Crystal record: Na2H2AsCl (Pm)

This crystal was built from Na2H2PCl (Pm; itself made from NaOH by substitution) by replacing P by As.

Method
We optimised the atoms and lattice with plane-wave PBE in Quantum ESPRESSO, keeping the symmetry. For comparison we relaxed it with the machine-learned potential PET-OMat-S.

Computing times, on virtual CPUs of a shared server
Method | k-points | One run
PBE (Quantum ESPRESSO) | 9×10×5 | 2.1 min on 4 CPUs
PET-OMat-S | n/a | under 1 s on 1 CPU
One run is the wall time to compute the 6-atom cell from scratch, at fixed geometry with those k-points, plus any analysis of its bands, orbitals and charges, which differs between methods.

A machine-learned potential finds that this structure, once disturbed, distorts and gains at least 64 meV per atom.

Structure
The crystal is monoclinic (Pm). Its primitive cell in extended XYZ format, in Å:
6
Lattice="4.033 0 0.5819 0 3.7663 0 -0.937 0 7.9866" pbc="T T T"
H 0.149 0 2.953
H 2.73 1.883 3.601
Na 2.436 0 6.647
Na 1.047 1.883 1.763
As 2.625 0 3.645
Cl 0.301 1.883 7.097

Properties
Property | PBE | PET-OMat-S
Band gap (eV) | 0.17 | n/a
Formation energy (eV/atom) | −0.585 | −0.630
Volume per atom (Å³) | 20.56 | 20.41

Local-orbital PBE in the program CP2K has no result, as it failed a test of convergence.

Stability
At 0 K, PET-OMat-S finds it unstable, with imaginary vibration at the zone centre (down to 1971i cm⁻¹).